Computed properties of Y2GaInN4 (R-3m)

This crystal was built from Y2ScInN4 (R-3m; itself made from ScN by substitution) by replacing Sc by Ga.

Method
PBEsol: plane-wave DFT, gave the structure
HSE03: hybrid DFT, at the PBEsol geometry
PET-MAD-S 1.6: machine-learned potential, relaxed for itself

Computing times, on virtual CPUs of a shared Intel Xeon (Granite Rapids) server
Method | k-points | One run
PBEsol | 9×9×9 | 49 s on 1 CPU
r2SCAN | 9×9×9 | 46 s on 1 CPU
HSE03 | 5×5×5 | 3 min on 1 CPU
PET-MAD-S 1.6 | n/a | under 1 s on 1 CPU
One run is the wall time to compute the 8-atom cell from scratch, at fixed geometry with those k-points, plus any analysis of its bands, orbitals and charges, which differs between methods.

The HSE03 k-mesh misses a band edge, which was reached by a step of 0.22 eV along the PBEsol bands.

Properties
Band gap (eV): PBEsol gives 1.68, HSE03 gives 2.67
Formation energy (eV/atom): PBEsol gives −0.861, PET-MAD-S 1.6 gives −0.998
Volume per atom (Å³): PBEsol gives 12.60, PET-MAD-S 1.6 gives 12.72
Mean static permittivity: PBEsol gives 49.2
Bulk modulus (GPa): PBEsol gives 179, PET-MAD-S 1.6 gives 179
Harmonic-mean electron mass (m_e): PBEsol gives 0.186

In PBEsol the gap is indirect; the valence edge is mainly N p.

Stability
At 0 K, PBEsol finds no imaginary vibration at the zone centre.

Structure
The crystal is trigonal (R-3m). Its primitive cell in POSCAR format:
Y2GaInN4
1.0
1.6727 2.8973 0
-1.6727 2.8973 0
0 -1.9315 10.3961
N Ga Y In
4 1 2 1
Direct
0.6298 0.6298 0.8894
0.8761 0.8761 0.6284
0.1239 0.1239 0.3716
0.3702 0.3702 0.1106
0 0 0
0.253 0.253 0.759
0.747 0.747 0.241
0.5 0.5 0.5

Y has 6 N at 2.36 Å; In has 6 N at 2.35 Å; Ga has 6 N at 2.25 Å.